Computed properties of CdHgC2N4 (R-3m)

This crystal was built from CdCN2 (R-3m) by making a 1 + 1 superlattice of Cd and Hg (0001) planes.

Method
HSE06: hybrid DFT (our DFT code), gave the structure
r2SCAN: meta-GGA DFT (our DFT code), relaxed for itself
DD-PBE0+SOC: dielectric-dependent hybrid DFT (our DFT code), at the HSE06 geometry
PET-MAD-S 1.6: machine-learned potential, relaxed for itself

Computing times, on virtual CPUs of a shared AMD EPYC server
Method | k-points | One run
HSE06 (our DFT code) | 8×8×8 | 54 s on 6 CPUs
HSE06 (VASP) | 4×4×4 | not given
r2SCAN (our DFT code) | 8×8×8 | 41 s on 1 CPU
MS-PBEl (VASP) | 8×8×8 | not given
r2SCAN+D3(BJ) (VASP) | 8×8×8 | not given
DD-PBE0+SOC (our DFT code) | 5×5×5 | 2 min on 6 CPUs
PET-MAD-S 1.6 | n/a | under 1 s on 1 CPU
One run is the wall time to compute the 8-atom cell from scratch, at fixed geometry with those k-points, plus any analysis of its bands, orbitals and charges, which differs between methods. One run of DD-PBE0+SOC (our DFT code) leaves out the run for its permittivity. Semilocal runs correct the energies, forces and stresses of HSE06 (VASP) for a coarse k-mesh, and a single run's time leaves them out.

A machine-learned potential finds that this structure, once disturbed, distorts and gains at least 20 meV per atom. The formation energy's elemental references include diamond-cubic C. DD-PBE0 is a dielectric-dependent global hybrid on PBE, whose share of exact exchange is 1/ε∞. By the cell's electronic permittivity in r2SCAN, 1/ε∞ is 20.6%.

Properties
Method | Band gap (eV) | Formation energy (eV/atom) | Volume per atom (Å³) | Harmonic-mean electron mass (m_e)
HSE06 | 2.60 | 0.315 | 13.73 | 0.608
r2SCAN | 1.81 | 0.211 | 13.65 | 0.650
DD-PBE0+SOC | 2.93 | n/a | n/a | n/a
PET-MAD-S 1.6 | n/a | 0.174 | 13.61 | n/a

In HSE06 the gap is direct in this ordered cell; the valence edge is mainly N p; the conduction edge is mainly Hg s and C p.

Stability
At 0 K, PBEsol in our DFT code finds it unstable, with imaginary vibration at the zone centre (down to 36i cm⁻¹). In HSE06 it is unstable against its elements.

Structure
The crystal is trigonal (R-3m). Its primitive cell in POSCAR format:
CdHgC2N4
1.0
-1.8114 -3.1374 0
-3.6228 0 0
0 -2.0916 -9.6643
C N Hg Cd
2 4 1 1
Direct
0.5016 0.2492 0.7476
0.4984 0.7508 0.2524
0.4172 0.2914 0.8743
0.4139 0.793 0.3791
0.5861 0.207 0.6209
0.5828 0.7086 0.1257
0 0 0
0 0.5 0.5

Cd has 6 N at 2.40 Å; Hg has 6 N at 2.42 Å.